Crystal record: Sr2CuN2 (I4/mmm)

Sr2CuN2 was derived from Ca2CuN2 (I4/mmm) by replacing Ca by Sr.

r2SCAN: meta-GGA DFT (our DFT code), gave the structure
PBEsol: plane-wave DFT (our DFT code), relaxed for itself

Computing times, on virtual CPUs of a shared AMD EPYC server
Method | k-points | One run
r2SCAN (our DFT code) | 10×10×10 | 35 s on 1 CPU
PBEsol (our DFT code) | 10×10×10 | 17 s on 1 CPU
OFR2 (VASP) | 10×10×10 | not given
rSCAN (VASP) | 10×10×10 | not given
HSE06 (our DFT code) | 8×8×8 | 39 s on 4 CPUs
One run is the wall time to compute the 5-atom cell from scratch, at fixed geometry with those k-points, plus any analysis of its bands, orbitals and charges, which differs between methods.

The plasma energy is the unscreened one, from the bands' slopes on the Fermi surface, which was sampled on a fine grid of its own, and not on the k-mesh. It is not the plasmon's energy, which is shifted by transitions between bands. Among metals that have been measured, Drude fits to optical data mostly come within 10% of such values for simple and noble metals. They are up to about 40% lower for transition metals and their compounds, and lower still for strongly correlated ones. The mean over directions is a root mean square. The resistivity is only the part that phonons cause in a perfect, ordered crystal, by the Boltzmann equation with harmonic phonons and no thermal expansion. In tests, half of 74 compounds measured 1.1 to 2 times r2SCAN's value, or 1.2 to 2.1 times PBEsol's, in part from their defects. A quarter measured more, carbides often several times as much, and a few about a third less than was computed. The mean over directions is the inverse of the mean conductivity, and is near a polycrystal's value.

The crystal is tetragonal (I4/mmm). Its primitive cell in JSON:
{"lattice_angstrom": [[0.0, -3.8002, 0.0], [-3.8002, 0.0, 0.0], [1.9001, -1.9001, -6.3033]], "species": ["N", "N", "Sr", "Sr", "Cu"], "fractional": [[0.142, 0.858, 0.716], [0.858, 0.142, 0.284], [0.3481, 0.6519, 0.3038], [0.6519, 0.3481, 0.6962], [0.0, 0.0, 0.0]]}

Method | Formation energy (eV/atom) | Volume per atom (Å³) | Resistivity from phonons at 300 K (mean over directions), in μΩ cm | Drude plasma energy (mean over directions), in eV
r2SCAN | −0.562 | 18.21 | 34.0 | 2.53
PBEsol | −0.508 | 17.72 | 35.8 | 2.62

It has no band gap in r2SCAN, and the states at the Fermi level are mainly N p and Cu d. It has none in HSE06 either.

At 0 K, r2SCAN finds no imaginary vibration in a supercell of 320 atoms.